Relaxed structures: NaIrPb2O6

One point defect at a time was put into NaIrPb2O6: Na vacancy; Pb-on-Na antisite; H interstitial. The perfect cell has 40 atoms. Its lattice was held, and the atoms relaxed.

A neutral Na vacancy in NaIrPb2O6 (R3), 40-atom cell, relaxed in r2SCAN:
{"group": "R3", "cell": {"a": 11.335, "c": 14.665}, "sites": [["Ir", "3a", 0, 0, 0.4807], ["Ir", "9b", 0.1664, 0.3339, 0.8169], ["Na", "9b", 0.1678, 0.3372, 0.3312], ["O", "9b", 0.0087, 0.1391, 0.3986], ["O", "9b", 0.0112, 0.6396, 0.4011], ["O", "9b", 0.0239, 0.1963, 0.7411], ["O", "9b", 0.0373, 0.3612, 0.8878], ["O", "9b", 0.0373, 0.8532, 0.8918], ["O", "9b", 0.1425, 0.6745, 0.885], ["O", "9b", 0.1567, 0.1328, 0.5503], ["O", "9b", 0.1727, 0.4678, 0.7331], ["Pb", "3a", 0, 0, 0.2642], ["Pb", "3a", 0, 0, 0.8018], ["Pb", "9b", 0.002, 0.5016, 0.7785], ["Pb", "9b", 0.1674, 0.3367, 0.6019]]}

A neutral Na vacancy in NaIrPb2O6 (R3), 40-atom cell, relaxed in PBEsol:
{"group": "R3", "cell": {"a": 11.362, "c": 14.645}, "sites": [["Ir", "3a", 0, 0, 0.4805], ["Ir", "9b", 0.1667, 0.3343, 0.8166], ["Na", "9b", 0.1678, 0.3372, 0.3317], ["O", "9b", 0.0107, 0.1391, 0.399], ["O", "9b", 0.0127, 0.6394, 0.4014], ["O", "9b", 0.0246, 0.1985, 0.7414], ["O", "9b", 0.0393, 0.8529, 0.892], ["O", "9b", 0.0393, 0.362, 0.8876], ["O", "9b", 0.1422, 0.6755, 0.8847], ["O", "9b", 0.1552, 0.1306, 0.5502], ["O", "9b", 0.1747, 0.4681, 0.7333], ["Pb", "3a", 0, 0, 0.264], ["Pb", "3a", 0, 0, 0.8023], ["Pb", "9b", 0.0021, 0.5015, 0.778], ["Pb", "9b", 0.167, 0.3362, 0.6016]]}

A neutral Pb-on-Na antisite in NaIrPb2O6 (R3), 40-atom cell, relaxed in r2SCAN:
{"group": "R3", "cell": {"a": 11.335, "c": 14.665}, "sites": [["Ir", "3a", 0, 0, 0.4892], ["Ir", "9b", 0.1661, 0.8327, 0.8158], ["Na", "9b", 0.0034, 0.5031, 0.9998], ["O", "9b", 0.0071, 0.6373, 0.3992], ["O", "9b", 0.0187, 0.1443, 0.4091], ["O", "9b", 0.0258, 0.2068, 0.7331], ["O", "9b", 0.0303, 0.8567, 0.8811], ["O", "9b", 0.0399, 0.3618, 0.8888], ["O", "9b", 0.1398, 0.6754, 0.8865], ["O", "9b", 0.1583, 0.1238, 0.5615], ["O", "9b", 0.171, 0.4709, 0.7329], ["Pb", "3a", 0, 0, 0.2724], ["Pb", "3a", 0, 0, 0.7672], ["Pb", "3a", 0, 0, 0.998], ["Pb", "9b", 0.0104, 0.503, 0.2635], ["Pb", "9b", 0.1683, 0.8298, 0.1192]]}

A neutral Pb-on-Na antisite in NaIrPb2O6 (R3), 40-atom cell, relaxed in PBEsol:
{"group": "R3", "cell": {"a": 11.362, "c": 14.645}, "sites": [["Ir", "3a", 0, 0, 0.4891], ["Ir", "9b", 0.1662, 0.8327, 0.8157], ["Na", "9b", 0.003, 0.5029, 0.0003], ["O", "9b", 0.0082, 0.6366, 0.3993], ["O", "9b", 0.0202, 0.1438, 0.4092], ["O", "9b", 0.0262, 0.2081, 0.7337], ["O", "9b", 0.0314, 0.8559, 0.8811], ["O", "9b", 0.0411, 0.3615, 0.8886], ["O", "9b", 0.1406, 0.6769, 0.8863], ["O", "9b", 0.157, 0.1224, 0.5613], ["O", "9b", 0.1719, 0.4702, 0.7329], ["Pb", "3a", 0, 0, 0.2723], ["Pb", "3a", 0, 0, 0.7677], ["Pb", "3a", 0, 0, 0.9977], ["Pb", "9b", 0.0103, 0.5029, 0.2636], ["Pb", "9b", 0.1683, 0.8299, 0.1185]]}

A neutral H interstitial in NaIrPb2O6 (R3), 40-atom cell, relaxed in r2SCAN:
41
Lattice="-5.6676 3.2722 -4.8885 0 6.5444 4.8885 5.6676 3.2722 -4.8885" pbc="T T T"
O 2.285 6.52 -6.561
O -1.187 4.611 -6.542
O -1.027 8.597 -6.44
Pb -0.005 6.574 -5.902
H 1.73 4.322 -5.531
Na -5.653 3.284 -4.891
Na -2.828 8.153 -4.855
O -1.992 2.916 -3.96
O 0.778 5.111 -3.929
O -1.461 6.635 -3.936
O 0.93 7.773 -3.876
O -2.196 10.072 -3.883
O 3.723 2.927 -3.814
O -5.018 5.168 -3.831
O 4.14 6.665 -3.814
O 1.323 11.563 -3.841
Pb -0.038 9.787 -3.271
Pb -2.823 4.942 -3.221
Pb 2.894 4.909 -3.086
Ir 0.051 6.503 -2.721
O -1.168 1.448 -1.661
O -1.013 5.218 -1.709
O -0.563 8.033 -1.684
O 2.287 3.166 -1.574
O 1.636 6.208 -1.624
O -4 6.301 -1.631
O 5.144 8.118 -1.604
O -3.863 10.159 -1.628
O 1.836 10.314 -1.439
Pb -2.815 8.175 -0.98
Pb 0.037 3.291 -0.934
Pb 2.889 8.079 -0.93
Na -2.788 4.913 -0.025
Na -0.06 9.734 -0.022
O 0.869 4.544 1.023
O -2.157 6.806 1.039
O 1.312 8.326 1.062
Pb 0.015 6.558 1.712
Ir 0.022 3.299 2.243
Ir 2.844 8.185 2.241
Ir -2.785 8.262 2.185

A neutral H interstitial in NaIrPb2O6 (R3), 40-atom cell, relaxed in PBEsol:
41
Lattice="-5.6809 3.2799 -4.8815 0 6.5598 4.8815 5.6809 3.2799 -4.8815" pbc="T T T"
O -1.203 4.615 -6.526
O 2.296 6.522 -6.546
O -1.023 8.636 -6.437
Pb -0.008 6.593 -5.906
H 1.697 4.374 -5.517
Na -5.661 3.289 -4.876
Na -2.832 8.173 -4.848
O -1.997 2.904 -3.946
O 0.765 5.132 -3.945
O -1.453 6.66 -3.935
O 0.929 7.782 -3.883
O -2.208 10.09 -3.868
O 3.745 2.899 -3.808
O -5.049 5.184 -3.82
O 4.169 6.704 -3.809
O 1.329 11.602 -3.817
Pb -0.034 9.809 -3.257
Pb -2.831 4.954 -3.223
Pb 2.909 4.919 -3.102
Ir 0.054 6.517 -2.733
O -1.187 1.453 -1.659
O -1.001 5.241 -1.72
O -0.552 8.032 -1.689
O 2.306 3.158 -1.58
O 1.631 6.231 -1.641
O -4.027 6.309 -1.63
O 5.162 8.124 -1.599
O -3.865 10.197 -1.625
O 1.844 10.355 -1.428
Pb -2.822 8.189 -0.981
Pb 0.042 3.3 -0.935
Pb 2.897 8.104 -0.922
Na -2.795 4.926 -0.019
Na -0.064 9.745 -0.006
O 0.886 4.541 1.033
O -2.192 6.821 1.056
O 1.335 8.351 1.059
Pb 0.012 6.572 1.708
Ir 0.023 3.307 2.239
Ir 2.854 8.199 2.238
Ir -2.796 8.28 2.188
